Relaxed structures: NiIrSi2

The amount of Cu in NiIrSi2 was varied, by putting it in place of one Ir atom in cells of 32 and 16 atoms. In each cell the atoms and the lattice relaxed.

Cu substituting for Ir in NiIrSi2 (Pmn21), 12.5% Cu, relaxed in r2SCAN (VASP):
32
Lattice="-5.2896 0 -5.8997 5.2856 0 -5.896 5.2876 -6.7605 0.0018" pbc="T T T"
Ni -0.02 -0.866 -10.629
Ir 2.641 -4.225 -9.984
Si 6.2 -5.927 -9.314
Si 0.947 -2.545 -9.312
Si -0.996 -0.856 -8.457
Si 4.389 -4.225 -8.364
Ni 2.662 -5.884 -7.689
Ni 7.946 -5.847 -7.7
Ni 2.662 -2.567 -7.689
Ir 5.323 -6.024 -7.041
Ir 0.02 -2.419 -7.021
Ir 5.323 -2.426 -7.041
Si 1.623 -4.225 -6.372
Si 6.926 -4.225 -6.358
Si -3.532 -0.843 -6.383
Si 1.756 -0.848 -6.382
Si 3.605 -5.833 -5.467
Si 3.605 -2.617 -5.467
Si 8.881 -5.918 -5.431
Si -1.695 -2.533 -5.435
Ni 0.023 -4.225 -4.71
Ni 5.247 -4.225 -4.716
Ni -0.018 -0.824 -4.732
Ir 2.605 -0.922 -4.126
Ir -2.683 -0.768 -4.128
Cu 2.6 -4.225 -4.006
Si 6.237 -5.905 -3.412
Si 0.914 -2.524 -3.418
Si -0.994 -0.834 -2.559
Si 4.378 -4.225 -2.433
Ni 2.66 -2.604 -1.804
Ir 5.309 -6.032 -1.121

Cu substituting for Ir in NiIrSi2 (Pmn21), 12.5% Cu, relaxed in PBEsol (VASP):
32
Lattice="-5.2814 0 -5.8618 5.2754 0 -5.8563 5.2784 -6.7507 0.0027" pbc="T T T"
Ni -0.031 -0.866 -10.57
Ir 2.624 -4.219 -9.906
Si 6.181 -5.916 -9.263
Si 0.939 -2.539 -9.26
Si -1.003 -0.853 -8.388
Si 4.37 -4.219 -8.294
Ni 7.939 -5.835 -7.663
Ni 2.666 -5.877 -7.649
Ni 2.666 -2.562 -7.649
Ir 5.321 -6.012 -6.983
Ir 0.029 -2.415 -6.966
Ir 5.321 -2.426 -6.983
Si -3.516 -0.845 -6.354
Si 1.763 -0.843 -6.351
Si 1.624 -4.219 -6.344
Si 6.919 -4.219 -6.323
Si 8.873 -5.908 -5.381
Si 3.601 -5.825 -5.413
Si 3.601 -2.613 -5.413
Si -1.684 -2.53 -5.386
Ni 0.009 -4.219 -4.695
Ni 5.231 -4.219 -4.695
Ni -0.028 -0.822 -4.711
Ir 2.589 -0.915 -4.088
Ir -2.689 -0.773 -4.091
Cu 2.581 -4.219 -3.969
Si 6.221 -5.899 -3.398
Si 0.906 -2.523 -3.407
Si -1 -0.835 -2.529
Si 4.366 -4.219 -2.411
Ni 2.664 -2.603 -1.807
Ir 5.31 -6.024 -1.105

Cu substituting for Ir in NiIrSi2 (Pmn21), 25% Cu, relaxed in r2SCAN (VASP):
16
Lattice="-5.3319 3.34 0.002 5.3319 3.34 -0.002 0.0023 3.34 -5.8832" pbc="T T T"
Si 3.627 7.449 -5.448
Si -1.705 7.581 -5.446
Ni 0.036 5.845 -4.732
Ni -0.059 9.185 -4.691
Ir -2.693 5.845 -4.109
Cu 2.622 5.845 -3.998
Si 0.928 4.149 -3.402
Si 0.928 7.541 -3.402
Si -0.955 5.845 -2.597
Si -0.933 2.505 -2.422
Ni -2.641 4.161 -1.818
Ni 2.691 4.189 -1.82
Ir 0.037 0.71 -1.114
Ir 0.037 4.3 -1.114
Si -3.55 2.505 -0.464
Si 1.649 2.505 -0.486

Cu substituting for Ir in NiIrSi2 (Pmn21), 25% Cu, relaxed in PBEsol (VASP):
16
Lattice="-5.3276 3.3316 -0.0008 5.3276 3.3316 0.0008 -0.0008 3.3316 -5.8481" pbc="T T T"
Si 3.626 7.426 -5.398
Si -1.701 7.566 -5.399
Ni 0.016 5.83 -4.72
Ni -0.063 9.162 -4.667
Ir -2.704 5.83 -4.08
Cu 2.608 5.83 -3.96
Si 0.923 4.146 -3.391
Si 0.923 7.515 -3.391
Si -0.968 5.83 -2.575
Si -0.937 2.499 -2.397
Ni -2.631 4.154 -1.821
Ni 2.697 4.175 -1.82
Ir 0.045 0.701 -1.098
Ir 0.045 4.296 -1.098
Si -3.534 2.499 -0.471
Si 1.648 2.499 -0.496
